Computed properties of Ca4Mg5Sc (P4/mmm)

The starting structure is a calculated one from the Alexandria database (agm003647357).

How was it computed?
Structure relaxed by r2SCAN in the program VASP. Relaxed separately: PBEsol (VASP) and the machine-learned potential MACE-MPA-0.

Computing times, on virtual CPUs of a shared Intel Xeon server
Method | k-points | One run
r2SCAN (VASP) | 8×8×2 | 2.7 min on 4 CPUs
PBEsol (VASP) | 8×8×2 | 3.6 min on 1 CPU
mBEEF (VASP) | 8×8×2 | 9.2 min on 1 CPU
MACE-MPA-0 | n/a | under 1 s on 1 CPU
One run is the wall time to compute the 10-atom cell from scratch, at fixed geometry with those k-points, plus any analysis of its bands, orbitals and charges, which differs between methods.

The density of states is a broadened average over interpolated bands, and can be 20% or more from the value at the Fermi level itself.

Where are the atoms?
The crystal is tetragonal (P4/mmm). Its primitive cell in POSCAR format:
Ca4Mg5Sc
1.0
3.8251 0 0
0 3.8251 0
0 0 20.1647
Mg Ca Sc
5 4 1
Direct
0.5 0.5 0.5
0.5 0.5 0.0814
0.5 0.5 0.9186
0.5 0.5 0.2911
0.5 0.5 0.7089
0 0 0.1862
0 0 0.8138
0 0 0.3953
0 0 0.6047
0 0 0

What is known of its stability?
At 0 K, PBEsol finds no imaginary vibration at the zone centre.

What does the calculation predict?
Property | Method and value
Formation energy (eV/atom) | r2SCAN gives −0.059, PBEsol gives −0.060, MACE-MPA-0 gives −0.058
Volume per atom (Å³) | r2SCAN gives 29.50, PBEsol gives 28.55, MACE-MPA-0 gives 29.30
Bulk modulus (GPa) | PBEsol gives 30, MACE-MPA-0 gives 28
Density of states at E_F (states/eV per atom) | r2SCAN gives 0.87, PBEsol gives 0.98
Highest phonon at Γ (cm⁻¹) | PBEsol gives 230, MACE-MPA-0 gives 209

It has no band gap in r2SCAN, and the states at the Fermi level are mainly Sc d and Ca d.